Relaxed structures: SiO2

The crystal structure of SiO2 was changed from I4/mmm to fluorite, P6222 or P3221. The composition was held, and the atoms and the lattice relaxed within each structure's symmetry.

SiO2 (I4/mmm), unstable to distortion according to a learned potential, relaxed in PBE (GPAW):
{"group": "I4/mmm", "cell": {"a": 9.058, "c": 5.303}, "sites": [["O", "8f", 0.25, 0.25, 0.25], ["O", "8i", 0, 0.2099, 0], ["Si", "8h", 0.1769, 0.1769, 0]]}

SiO2 (Fm-3m), unstable to distortion according to a learned potential, relaxed in PBE (GPAW):
{"group": "Fm-3m", "cell": {"a": 4.594}, "sites": [["O", "8c", 0.25, 0.25, 0.25], ["Si", "4a", 0, 0, 0]]}

SiO2 (P6222), unstable to distortion according to a learned potential, relaxed in PBE (GPAW):
{"group": "P6_222", "cell": {"a": 5.131, "c": 5.613}, "sites": [["O", "6j", 0.2074, 0.4147, 0.5], ["Si", "3c", 0, 0.5, "2/3"]]}
